Relaxed structures: Ti5Al2C3

Biaxial strain was applied to Ti5Al2C3 in the (0001) plane. Positive strain is tensile. Indices refer to the conventional cell of the ordered crystal (R-3m). The atoms and the rest of the lattice relaxed, so that the only stress is the imposed one.

Ti5Al2C3 (R-3m), +1% biaxial strain in the (0001) plane, relaxed in LDA:
{"group": "R-3m", "cell": {"a": 3.053, "c": 47.501}, "sites": [["Al", "6c", 0, 0, 0.4039], ["C", "3a", 0, 0, 0], ["C", "6c", 0, 0, 0.14], ["Ti", "3b", 0, 0, 0.5], ["Ti", "6c", 0, 0, 0.2154], ["Ti", "6c", 0, 0, 0.3097]]}

Ti5Al2C3 (R-3m), +2% biaxial strain in the (0001) plane, relaxed in LDA:
{"group": "R-3m", "cell": {"a": 3.084, "c": 47.274}, "sites": [["Al", "6c", 0, 0, 0.4039], ["C", "3a", 0, 0, 0], ["C", "6c", 0, 0, 0.14], ["Ti", "3b", 0, 0, 0.5], ["Ti", "6c", 0, 0, 0.2153], ["Ti", "6c", 0, 0, 0.3098]]}

Ti5Al2C3 (R-3m), +3% biaxial strain in the (0001) plane, relaxed in LDA:
{"group": "R-3m", "cell": {"a": 3.114, "c": 47.048}, "sites": [["Al", "6c", 0, 0, 0.4039], ["C", "3a", 0, 0, 0], ["C", "6c", 0, 0, 0.1399], ["Ti", "3b", 0, 0, 0.5], ["Ti", "6c", 0, 0, 0.2153], ["Ti", "6c", 0, 0, 0.3098]]}

Ti5Al2C3 (R-3m), +3% biaxial strain in the (0001) plane, other dimensions held, relaxed in LDA:
{"group": "R-3m", "cell": {"a": 3.114, "c": 47.731}, "sites": [["Al", "6c", 0, 0, 0.404], ["C", "3a", 0, 0, 0], ["C", "6c", 0, 0, 0.1401], ["Ti", "3b", 0, 0, 0.5], ["Ti", "6c", 0, 0, 0.2149], ["Ti", "6c", 0, 0, 0.31]]}
